Relaxed structures: SnSiC2

Biaxial strain was applied to SnSiC2 in the (001) plane. Positive strain is tensile. Indices refer to the conventional cell of the ordered crystal (P-4m2). The atoms and the rest of the lattice relaxed, so that the only stress is the imposed one.

SnSiC2 (P-4m2), +0.8% biaxial strain in the (001) plane, relaxed in PBE (VASP):
{"group": "P-4m2", "cell": {"a": 3.353, "c": 4.731}, "sites": [["C", "2g", 0, 0.5, 0.7096], ["Si", "1c", 0.5, 0.5, 0.5], ["Sn", "1a", 0, 0, 0]]}

SnSiC2 (P-4m2), +1.6% biaxial strain in the (001) plane, relaxed in PBE (VASP):
{"group": "P-4m2", "cell": {"a": 3.38, "c": 4.7}, "sites": [["C", "2g", 0, 0.5, 0.7094], ["Si", "1c", 0.5, 0.5, 0.5], ["Sn", "1a", 0, 0, 0]]}

SnSiC2 (P-4m2), +2.4% biaxial strain in the (001) plane, relaxed in PBE (VASP):
{"group": "P-4m2", "cell": {"a": 3.407, "c": 4.669}, "sites": [["C", "2g", 0, 0.5, 0.7092], ["Si", "1c", 0.5, 0.5, 0.5], ["Sn", "1a", 0, 0, 0]]}

SnSiC2 (P-4m2), +2.4% biaxial strain in the (001) plane, other dimensions held, relaxed in PBE (VASP):
{"group": "P-4m2", "cell": {"a": 3.407, "c": 4.762}, "sites": [["C", "2g", 0, 0.5, 0.71], ["Si", "1c", 0.5, 0.5, 0.5], ["Sn", "1a", 0, 0, 0]]}
